Relaxed structures: In2ClI

Biaxial strain was applied to In2ClI in the (001) plane. Positive strain is tensile. Indices refer to the conventional cell of the ordered crystal (Amm2). The atoms and the rest of the lattice relaxed, so that the only stress is the imposed one.

In2ClI (Amm2), unstable to distortion according to a learned potential, relaxed in rVV10 (Quantum ESPRESSO):
{"group": "Amm2", "cell": {"a": 4.744, "b": 4.688, "c": 12.426}, "sites": [["Cl", "2a", 0, 0, 0.1518], ["I", "2b", 0.5, 0, 0.861], ["In", "2a", 0, 0, 0.3849], ["In", "2b", 0.5, 0, 0.6023]]}

In2ClI (Amm2), unstable to distortion according to a learned potential, relaxed in LDA (our DFT code):
{"group": "Amm2", "cell": {"a": 4.465, "b": 4.557, "c": 11.775}, "sites": [["Cl", "2a", 0, 0, 0.8452], ["I", "2b", 0.5, 0, 0.1416], ["In", "2a", 0, 0, 0.6091], ["In", "2b", 0.5, 0, 0.404]]}

In2ClI (Amm2), +1.2% biaxial strain in the (001) plane, relaxed in rVV10 (Quantum ESPRESSO):
{"group": "Amm2", "cell": {"a": 4.798, "b": 4.746, "c": 12.33}, "sites": [["Cl", "2a", 0, 0, 0.1509], ["I", "2b", 0.5, 0, 0.8636], ["In", "2a", 0, 0, 0.383], ["In", "2b", 0.5, 0, 0.6025]]}

In2ClI (Amm2), +1.2% biaxial strain in the (001) plane, relaxed in LDA (our DFT code):
{"group": "Amm2", "cell": {"a": 4.517, "b": 4.611, "c": 11.679}, "sites": [["Cl", "2a", 0, 0, 0.8458], ["I", "2b", 0.5, 0, 0.1391], ["In", "2a", 0, 0, 0.6108], ["In", "2b", 0.5, 0, 0.4043]]}

In2ClI (Amm2), +2.4% biaxial strain in the (001) plane, relaxed in rVV10 (Quantum ESPRESSO):
{"group": "Amm2", "cell": {"a": 4.855, "b": 4.802, "c": 12.242}, "sites": [["Cl", "2a", 0, 0, 0.1503], ["I", "2b", 0.5, 0, 0.8658], ["In", "2a", 0, 0, 0.3815], ["In", "2b", 0.5, 0, 0.6024]]}

In2ClI (Amm2), +2.4% biaxial strain in the (001) plane, relaxed in LDA (our DFT code):
{"group": "Amm2", "cell": {"a": 4.57, "b": 4.666, "c": 11.587}, "sites": [["Cl", "2a", 0, 0, 0.8464], ["I", "2b", 0.5, 0, 0.1368], ["In", "2a", 0, 0, 0.612], ["In", "2b", 0.5, 0, 0.4047]]}

In2ClI (Amm2), +3.6% biaxial strain in the (001) plane, relaxed in rVV10 (Quantum ESPRESSO):
{"group": "Amm2", "cell": {"a": 4.912, "b": 4.858, "c": 12.146}, "sites": [["Cl", "2a", 0, 0, 0.1493], ["I", "2b", 0.5, 0, 0.8677], ["In", "2a", 0, 0, 0.3807], ["In", "2b", 0.5, 0, 0.6023]]}

In2ClI (Amm2), +3.6% biaxial strain in the (001) plane, relaxed in LDA (our DFT code):
{"group": "Amm2", "cell": {"a": 4.624, "b": 4.721, "c": 11.492}, "sites": [["Cl", "2a", 0, 0, 0.8469], ["I", "2b", 0.5, 0, 0.1351], ["In", "2a", 0, 0, 0.6128], ["In", "2b", 0.5, 0, 0.4052]]}

In2ClI (Amm2), +3.6% biaxial strain in the (001) plane, other dimensions held, relaxed in rVV10 (Quantum ESPRESSO):
{"group": "Amm2", "cell": {"a": 4.912, "b": 4.858, "c": 12.427}, "sites": [["Cl", "2a", 0, 0, 0.1508], ["I", "2b", 0.5, 0, 0.8663], ["In", "2a", 0, 0, 0.3784], ["In", "2b", 0.5, 0, 0.6045]]}

In2ClI (Amm2), +3.6% biaxial strain in the (001) plane, other dimensions held, relaxed in LDA (our DFT code):
{"group": "Amm2", "cell": {"a": 4.624, "b": 4.721, "c": 11.775}, "sites": [["Cl", "2a", 0, 0, 0.8449], ["I", "2b", 0.5, 0, 0.1365], ["In", "2a", 0, 0, 0.615], ["In", "2b", 0.5, 0, 0.4037]]}
